Crystal record: In7GaP2As6 (Pmm2)

The starting structure is that of In4PAs3 (Pmm2), with 1/8 of the In replaced by Ga in one ordered arrangement.

VASP relaxed the cell in r2SCAN, with PBE PAW potentials (P, Ga_d, As, In_d), a 450 eV cutoff, Gaussian smearing of 0.02 eV. That geometry also served for the hybrid HSE06 (VASP). A copy was also relaxed with PBEsol (VASP).

Computing times, on virtual CPUs of a shared Intel Xeon server
Method | k-points | One run
r2SCAN (VASP) | 6×3×2 | 4.6 min on 4 CPUs
PBEsol (VASP) | 6×3×2 | 3.8 min on 2 CPUs
B3LYP (VASP) | 3×2×1 | 4.8 min on 4 CPUs
HSE06 (VASP) | 3×2×1 | 5.1 min on 4 CPUs
One run is the wall time to compute the 16-atom cell from scratch, at fixed geometry with those k-points, plus any analysis of its bands, orbitals and charges, which differs between methods.

The formation energy's elemental references include orthorhombic P.

The crystal is orthorhombic (Pmm2). Its primitive cell in POSCAR format:
In7GaP2As6
1.0
-4.244 0 0
0 -8.4917 0
0 0 12.005
P Ga As In
2 1 6 7
Direct
0 0.5 0.3798
0 0.5 0.8744
0.5 0 0.7476
0.5 0.253 0.1229
0 0 0.375
0.5 0.747 0.1229
0.5 0.2419 0.6322
0 0 0.8613
0.5 0.7581 0.6322
0 0.2516 0.5025
0.5 0 0.2472
0 0.7484 0.5025
0.5 0.5 0.2568
0 0.2515 0.9935
0 0.7485 0.9935
0.5 0.5 0.7556

Property | r2SCAN | HSE06 | PBEsol
Band gap (eV) | 0.30 | 0.69 | 0.00
Formation energy (eV/atom) | −0.384 | n/a | −0.201
Volume per atom (Å³) | 27.04 | n/a | 26.82
Harmonic-mean electron mass (m_e) | 0.025 | n/a | n/a

In r2SCAN the valence edge is mainly As p; the conduction edge is mainly In s and As s. GAM in the program VASP disagrees on the volume per atom, giving 28.97 Å³. The tight-binding model GFN1-xTB has no result, as it failed a test of convergence.

At 0 K, the machine-learned potential PET-OMat-S finds no imaginary vibration in a supercell of 32 atoms.